Hexagonal Ti4AlAsN2 from first principles

The starting structure is a calculated one from the Open Quantum Materials Database.

Structure relaxed by r2SCAN in our DFT code. Relaxed separately: the hybrid HSE06 (our DFT code) and PBEsol (our DFT code).

Computing times, on virtual CPUs of a shared AMD EPYC server
Method | k-points | One run
r2SCAN (our DFT code) | 15×15×3 | 53 s on 1 CPU
PBEsol (our DFT code) | 15×15×3 | 31 s on 1 CPU
SCAN (VASP) | 15×15×3 | not given
MS-B86bl (VASP) | 15×15×3 | not given
HSE06 (our DFT code) | 12×12×3 | 67 s on 6 CPUs
HISS (our DFT code) | 12×12×3 | 47 s on 6 CPUs
One run is the wall time to compute the 8-atom cell from scratch, at fixed geometry with those k-points, plus any analysis of its bands, orbitals and charges, which differs between methods.

The resistivity is only the part that phonons cause in a perfect, ordered crystal, by the Boltzmann equation with harmonic phonons and no thermal expansion. In tests, half of 74 compounds measured 1.1 to 2 times r2SCAN's value, or 1.2 to 2.1 times PBEsol's, in part from their defects. A quarter measured more, carbides often several times as much, and a few about a third less than was computed. The mean over directions is the inverse of the mean conductivity, and is near a polycrystal's value. HSE06 tends to make a metal's bands too wide and its moments too large, so a GGA is often nearer to measurement.

data_Ti4AlAsN2
_symmetry_space_group_name_H-M 'P-6m2'
_symmetry_Int_Tables_number 187
_cell_length_a 3.083
_cell_length_b 3.083
_cell_length_c 12.631
_cell_angle_alpha 90
_cell_angle_beta 90
_cell_angle_gamma 120
loop_
_atom_site_label
_atom_site_fract_x
_atom_site_fract_y
_atom_site_fract_z
N1 0.3333 0.6667 0.2628
Al1 0.6667 0.3333 0
Ti1 0.6667 0.3333 0.3532
Ti2 0 0 0.1753
As1 0 0 0.5

At 0 K, r2SCAN finds no imaginary vibration in a supercell of 400 atoms.

Property | r2SCAN | HSE06 | PBEsol
Formation energy (eV/atom) | −1.341 | −1.307 | −1.346
Volume per atom (Å³) | 13.00 | 12.79 | 12.74
Resistivity from phonons at 300 K (mean over directions), in μΩ cm | 38.6 | n/a | 38.1
Bulk modulus (GPa) | n/a | n/a | 172

It has no band gap in r2SCAN, and the states at the Fermi level are mainly Ti d. It has none in HSE06 or HISS either.